Relaxed structures: C10H10Br4

Hydrostatic pressure was applied to C10H10Br4. The atoms and the lattice relaxed at each pressure.

C10H10Br4 (P21/c), relaxed in r2SCAN+D3(BJ):
{"group": "P2_1/c", "cell": {"a": 6.815, "b": 9.915, "c": 9.074, "beta": 103.41}, "sites": [["Br", "4e", 0.2788, 0.167, 0.1999], ["Br", "4e", 0.2827, 0.6343, 0.502], ["C", "4e", 0.0525, 0.0884, 0.6246], ["C", "4e", 0.1188, 0.1802, 0.7557], ["C", "4e", 0.1445, 0.5896, 0.9672], ["C", "4e", 0.1918, 0.502, 0.0902], ["C", "4e", 0.3066, 0.6764, 0.9347], ["H", "4e", 0.002, 0.7288, 0.7049], ["H", "4e", 0.2241, 0.1327, 0.8495], ["H", "4e", 0.3046, 0.6857, 0.8152], ["H", "4e", 0.3436, 0.503, 0.1613], ["H", "4e", 0.455, 0.6456, 0.9979]]}

C10H10Br4 (P21/c), relaxed in rVV10:
{"group": "P2_1/c", "cell": {"a": 6.777, "b": 9.95, "c": 9.018, "beta": 103.01}, "sites": [["Br", "4e", 0.2789, 0.1633, 0.201], ["Br", "4e", 0.282, 0.6305, 0.5029], ["C", "4e", 0.0531, 0.0883, 0.6263], ["C", "4e", 0.1195, 0.1794, 0.759], ["C", "4e", 0.1456, 0.5905, 0.9665], ["C", "4e", 0.1932, 0.503, 0.0911], ["C", "4e", 0.3085, 0.6779, 0.9333], ["H", "4e", 0.0022, 0.7271, 0.6991], ["H", "4e", 0.2287, 0.1327, 0.8525], ["H", "4e", 0.3069, 0.6886, 0.8124], ["H", "4e", 0.3462, 0.505, 0.1629], ["H", "4e", 0.4589, 0.6482, 0.997]]}

C10H10Br4 (P21/c), at 2 GPa, relaxed in r2SCAN+D3(BJ):
{"group": "P2_1/c", "cell": {"a": 6.525, "b": 9.688, "c": 8.702, "beta": 103.1}, "sites": [["Br", "4e", 0.2721, 0.1575, 0.203], ["Br", "4e", 0.2968, 0.6303, 0.5], ["C", "4e", 0.0498, 0.0898, 0.6299], ["C", "4e", 0.1131, 0.1848, 0.7654], ["C", "4e", 0.1538, 0.5894, 0.967], ["C", "4e", 0.1988, 0.5004, 0.0956], ["C", "4e", 0.3244, 0.6762, 0.9332], ["H", "4e", 0.0151, 0.7325, 0.694], ["H", "4e", 0.225, 0.1389, 0.8633], ["H", "4e", 0.3244, 0.6844, 0.8089], ["H", "4e", 0.3557, 0.5002, 0.1709], ["H", "4e", 0.4782, 0.6451, 0.0004]]}

C10H10Br4 (P21/c), at 2 GPa, relaxed in rVV10:
{"group": "P2_1/c", "cell": {"a": 6.5, "b": 9.77, "c": 8.7, "beta": 102.68}, "sites": [["Br", "4e", 0.2707, 0.1554, 0.2034], ["Br", "4e", 0.2966, 0.6276, 0.5015], ["C", "4e", 0.0498, 0.0893, 0.6309], ["C", "4e", 0.1128, 0.183, 0.7673], ["C", "4e", 0.1547, 0.5902, 0.9671], ["C", "4e", 0.1994, 0.5018, 0.0966], ["C", "4e", 0.3263, 0.6773, 0.9333], ["H", "4e", 0.0164, 0.7295, 0.6899], ["H", "4e", 0.2282, 0.1382, 0.8644], ["H", "4e", 0.3274, 0.6868, 0.8084], ["H", "4e", 0.3569, 0.5029, 0.1727], ["H", "4e", 0.4816, 0.6473, 0.0009]]}

C10H10Br4 (P21/c), at 4 GPa, relaxed in r2SCAN+D3(BJ):
{"group": "P2_1/c", "cell": {"a": 6.358, "b": 9.56, "c": 8.5, "beta": 103.05}, "sites": [["Br", "4e", 0.2692, 0.1524, 0.2038], ["Br", "4e", 0.2999, 0.6275, 0.4985], ["C", "4e", 0.0495, 0.0905, 0.633], ["C", "4e", 0.1123, 0.1871, 0.7709], ["C", "4e", 0.1585, 0.5896, 0.9667], ["C", "4e", 0.2036, 0.5001, 0.0985], ["C", "4e", 0.3326, 0.6774, 0.9316], ["H", "4e", 0.0198, 0.7341, 0.6872], ["H", "4e", 0.2291, 0.1422, 0.8708], ["H", "4e", 0.3326, 0.6854, 0.8044], ["H", "4e", 0.3639, 0.0003, 0.676], ["H", "4e", 0.4906, 0.6469, 0.0005]]}

C10H10Br4 (P21/c), at 4 GPa, relaxed in rVV10:
{"group": "P2_1/c", "cell": {"a": 6.343, "b": 9.657, "c": 8.511, "beta": 102.61}, "sites": [["Br", "4e", 0.2674, 0.1507, 0.204], ["Br", "4e", 0.2996, 0.6254, 0.4996], ["C", "4e", 0.0495, 0.0901, 0.6336], ["C", "4e", 0.1116, 0.1854, 0.7721], ["C", "4e", 0.1592, 0.5903, 0.9669], ["C", "4e", 0.204, 0.5013, 0.0993], ["C", "4e", 0.3344, 0.6781, 0.932], ["H", "4e", 0.0214, 0.7311, 0.6839], ["H", "4e", 0.2315, 0.1416, 0.8712], ["H", "4e", 0.3359, 0.6871, 0.8044], ["H", "4e", 0.3647, 0.502, 0.1774], ["H", "4e", 0.4934, 0.6488, 0.0014]]}

C10H10Br4 (P21/c), at 6 GPa, relaxed in r2SCAN+D3(BJ):
{"group": "P2_1/c", "cell": {"a": 6.235, "b": 9.472, "c": 8.356, "beta": 102.99}, "sites": [["Br", "4e", 0.2672, 0.149, 0.2043], ["Br", "4e", 0.3014, 0.6255, 0.4978], ["C", "4e", 0.049, 0.0911, 0.635], ["C", "4e", 0.111, 0.1891, 0.7745], ["C", "4e", 0.1621, 0.5898, 0.9668], ["C", "4e", 0.2071, 0.0003, 0.6009], ["C", "4e", 0.339, 0.6785, 0.931], ["H", "4e", 0.0241, 0.7358, 0.6828], ["H", "4e", 0.2311, 0.1449, 0.876], ["H", "4e", 0.3391, 0.6861, 0.8018], ["H", "4e", 0.3698, 0.0011, 0.6802], ["H", "4e", 0.4999, 0.1485, 0.4987]]}

C10H10Br4 (P21/c), at 6 GPa, relaxed in rVV10:
{"group": "P2_1/c", "cell": {"a": 6.224, "b": 9.57, "c": 8.371, "beta": 102.55}, "sites": [["Br", "4e", 0.2657, 0.1476, 0.2044], ["Br", "4e", 0.3005, 0.6236, 0.4982], ["C", "4e", 0.0491, 0.0907, 0.6355], ["C", "4e", 0.1104, 0.1873, 0.7756], ["C", "4e", 0.1627, 0.5905, 0.9669], ["C", "4e", 0.2074, 0.5008, 0.1014], ["C", "4e", 0.3405, 0.6791, 0.9311], ["H", "4e", 0.0256, 0.7328, 0.6799], ["H", "4e", 0.2332, 0.1441, 0.8763], ["H", "4e", 0.3422, 0.6876, 0.8016], ["H", "4e", 0.3706, 0.5011, 0.181], ["H", "4e", 0.4975, 0.1504, 0.498]]}
